Computed properties of CrMo2Si (Ama2)

CrMo2Si was modelled from Mo3Si (Pm-3n) by replacing 33.3% of the Mo by Cr in an ordered pattern.

We optimised the atoms and lattice with plane-wave r2SCAN, keeping the symmetry. For comparison we relaxed it with the hybrid HSE06, PBEsol and the hybrid HSE12s+SOC.

Computing times, on virtual CPUs of a shared Intel Xeon server
Method | k-points | One run
r2SCAN | 7×7×7 | 4.4 min on 1 CPU
PBEsol | 7×7×7 | 84 s on 2 CPUs
HSE06 | 6×6×6 | 3.3 min on 6 CPUs
HSE12s+SOC | 6×6×6 | 13 min on 16 CPUs
One run is the wall time to compute the 8-atom cell from scratch, at fixed geometry with those k-points, plus any analysis of its bands, orbitals and charges, which differs between methods.

The properties listed below are for a state with no moment on Cr. HSE06 tends to make a metal's bands too wide and its moments too large, so a GGA is often nearer to measurement. HSE12s+SOC tends to make a metal's bands too wide and its moments too large, so a GGA is often nearer to measurement. HSE12s is a refit of the screened hybrid HSE06, with more exact exchange of half the range. The density of states is a broadened average over interpolated bands, and can be 20% or more from the value at the Fermi level itself.

The crystal is orthorhombic (Ama2). Its primitive cell in extended XYZ format, in Å:
8
Lattice="4.7378 0.0008 0 0.0008 4.7378 0 0 0 4.826" pbc="T T T"
Si 0.037 4.704 0
Si 2.336 2.405 2.413
Cr 1.194 0.005 2.413
Cr 2.375 3.563 0
Mo 3.538 0.002 2.413
Mo 2.371 1.17 0
Mo 4.737 2.368 3.619
Mo 4.737 2.368 1.206

At 0 K, r2SCAN finds no imaginary vibration at the zone centre. Its r2SCAN energy of mixing from Mo3Si and Cr3Si in the Pm-3n structure is +53 meV/atom.

Property | Method and value
Formation energy (eV/atom) | r2SCAN gives −0.221, HSE06 gives −0.022, PBEsol gives −0.334
Volume per atom (Å³) | r2SCAN gives 13.54, HSE06 gives 13.34, PBEsol gives 13.36, HSE12s+SOC gives 13.25
Bulk modulus (GPa) | PBEsol gives 264
Density of states within 0.4 eV of E_F (states/eV per atom) | r2SCAN gives 0.56, HSE06 gives 0.42, PBEsol gives 0.58, HSE12s+SOC gives 0.43
Shear modulus (GPa) | PBEsol gives 141
Debye temperature from elasticity (K) | PBEsol gives 571

It has no band gap in r2SCAN, and the states at the Fermi level are mainly Cr d and Mo d. It has none in HSE06 or HSE12s+SOC either.